Crystal record: Mg4Tb2Fe3Al5 (Ama2)

The starting structure is that of Sm2Rh3Al9 (Cmcm), with Sm replaced by Tb, Rh replaced by Fe, and the Al on one of its sites replaced by Mg.

VASP relaxed the atoms and the lattice in PBE, with PBE PAW potentials (Mg, Al, Fe_pv, Tb_3), a 520 eV cutoff, Gaussian smearing of 0.1 eV and 4×4×3 k-points along the computed cell's own vectors. The spins are collinear and spin–orbit coupling is left out, so no moment has an orbital part. An atom's moment is the part within a sphere round it, so the atoms' moments needn't add up to the cell's. In a test, such moments on V to Ni lay typically 0.2 to 0.4 μB from measured ordered moments. In a test, a search of spin orders like the one below ended with antiparallel spins for three in four known antiferromagnets, and with parallel ones for seven in eight ferromagnets.

Computing times, on virtual CPUs of a shared Intel Xeon server
Method | k-points | Work | Runs | Total CPU time
PBE (VASP) | 4×4×3 | 1 cell of 28 atoms, relaxed | 9 | 8.2 h
A total includes any relaxation, mostly from another method's geometry, and further runs for band edges, spin states, other properties or references, whose cells and meshes can differ.

The relaxed crystal lies within 0.1 Å of the higher symmetry Cmcm. In a test of crystals so near a higher symmetry, about one in twenty had stopped over 1 meV per atom short of its minimum. The 4f electrons of Tb are frozen in the core, as in Tb³⁺, so no computed moment includes theirs. By Hund's rules the free ion has 9 μB, from spin and orbit together, and a crystal's field can lower that. The PBE formation energy is against the pure elements, each relaxed by the same method, and has no fitted corrections. In a test on known compounds, such values lay typically 0.05 eV per atom from measured enthalpies, and over 0.18 in one case of ten. It doesn't show whether the crystal is stable against other compounds.

The crystal is orthorhombic (Ama2). Its 28-atom cell in fractional coordinates:
a, b, c = 7.837, 7.837, 9.443 Å; α, β, γ = 90°, 90°, 62.34°
Mg 0.6619 0.986 0.0813
Mg 0.3369 0.0145 0.9187
Mg 0.3369 0.0145 0.5813
Mg 0.0145 0.3369 0.4187
Mg 0.6619 0.986 0.4187
Mg 0.986 0.6619 0.5813
Mg 0.986 0.6619 0.9187
Mg 0.0145 0.3369 0.0813
Al 0.8748 0.1264 0.25
Al 0.1264 0.8748 0.75
Al 0.6674 0.3334 0.5053
Al 0.3334 0.6674 0.4947
Al 0.3334 0.6674 0.0053
Al 0.6674 0.3334 0.9947
Al 0.4212 0.3199 0.25
Al 0.5787 0.6791 0.75
Al 0.6791 0.5787 0.25
Al 0.3199 0.4212 0.75
Fe 0.6578 0.6578 0
Fe 0.3427 0.3427 0
Fe 0.3427 0.3427 0.5
Fe 0.6578 0.6578 0.5
Fe 0.9991 0.9991 0
Fe 0.9991 0.9991 0.5
Tb 0.3125 0.9579 0.25
Tb 0.686 0.0443 0.75
Tb 0.0443 0.686 0.25
Tb 0.9579 0.3125 0.75

Spin moments in μB, without the 4f electrons of Tb, in the same order of atoms:
PBE: −0.01 0.00 0.00 0.00 0.01 0.01 −0.01 0.00 0.00 0.00 0.01 0.01 −0.01 −0.01 0.00 0.00 0.00 0.00 1.72 −1.69 1.69 −1.72 2.00 −2.00 0.00 0.00 0.00 0.00

Net spin moment of the 28-atom cell, without the 4f electrons of Tb: PBE gives 0.00 μB
Formation energy: PBE gives −0.108 eV/atom
Volume: PBE gives 18.35 Å³ per atom

In PBE the state given has antiparallel spins that cancel, and no gap or one of under 0.1 eV. Its spins started with sizes of 3 μB on Fe. The crystal was first relaxed from a start with parallel spins, and two other patterns of signs were then tried at that geometry. The lower lay 8 meV per atom of Fe below the first state, so it was relaxed in its turn and is the one given. The first had parallel spins, with a net moment of 9.48 μB for this cell. So small a difference leaves the true order open. The relaxation kept the symmetry of the atoms and their starting spins. Any distortions of under 0.02 Å were then averaged out. The crystal started in the space group Cmcm and ended in Ama2. That change may belong to this one state at 0 K, and need not be seen in a sample.